Relaxed structures: La2O2Te

In La2O2Te, every La atom was replaced by Y or Gd. Each began in the structure of La2O2Te, and the atoms and the lattice relaxed within its symmetry.

Gd2O2Te (I4/mmm), held on the lattice of La2O2Te, spin-polarized, relaxed in PBE (VASP):
{"group": "I4/mmm", "cell": {"a": 4.136, "c": 13.194}, "sites": [["Gd", "4e", 0, 0, 0.3326], ["O", "4d", 0, 0.5, 0.25], ["Te", "2a", 0, 0, 0]]}
